Relaxed structures: AgAuBr2

Hydrostatic pressure was applied to AgAuBr2. The atoms and the lattice relaxed at each pressure.

AgAuBr2 (P3m1), at 0.5 GPa, relaxed in PBE+D3(BJ) (VASP):
{"group": "P3m1", "cell": {"a": 4.185, "c": 13.63}, "sites": [["Ag", "1a", 0, 0, 0.816], ["Ag", "1b", "1/3", "2/3", 0.9345], ["Au", "1a", 0, 0, 0.3235], ["Au", "1c", "2/3", "1/3", 0.4264], ["Br", "1a", 0, 0, 0.0227], ["Br", "1a", 0, 0, 0.5305], ["Br", "1b", "1/3", "2/3", 0.7274], ["Br", "1c", "2/3", "1/3", 0.2189]]}

AgAuBr2 (P3m1), at 1 GPa, relaxed in PBE+D3(BJ) (VASP):
{"group": "P3m1", "cell": {"a": 4.159, "c": 13.544}, "sites": [["Ag", "1a", 0, 0, 0.816], ["Ag", "1b", "1/3", "2/3", 0.9345], ["Au", "1a", 0, 0, 0.3226], ["Au", "1c", "2/3", "1/3", 0.4276], ["Br", "1a", 0, 0, 0.0241], ["Br", "1a", 0, 0, 0.532], ["Br", "1b", "1/3", "2/3", 0.7259], ["Br", "1c", "2/3", "1/3", 0.2174]]}

AgAuBr2 (P3m1), at 1.5 GPa, relaxed in PBE+D3(BJ) (VASP):
{"group": "P3m1", "cell": {"a": 4.131, "c": 13.499}, "sites": [["Ag", "1a", 0, 0, 0.8161], ["Ag", "1b", "1/3", "2/3", 0.9344], ["Au", "1a", 0, 0, 0.3216], ["Au", "1c", "2/3", "1/3", 0.4287], ["Br", "1a", 0, 0, 0.0253], ["Br", "1a", 0, 0, 0.5334], ["Br", "1b", "1/3", "2/3", 0.7246], ["Br", "1c", "2/3", "1/3", 0.216]]}

AgAuBr2 (P3m1), at 2 GPa, relaxed in PBE+D3(BJ) (VASP):
{"group": "P3m1", "cell": {"a": 4.109, "c": 13.45}, "sites": [["Ag", "1a", 0, 0, 0.8162], ["Ag", "1b", "1/3", "2/3", 0.9343], ["Au", "1a", 0, 0, 0.3209], ["Au", "1c", "2/3", "1/3", 0.4295], ["Br", "1a", 0, 0, 0.0262], ["Br", "1a", 0, 0, 0.5345], ["Br", "1b", "1/3", "2/3", 0.7235], ["Br", "1c", "2/3", "1/3", 0.2149]]}
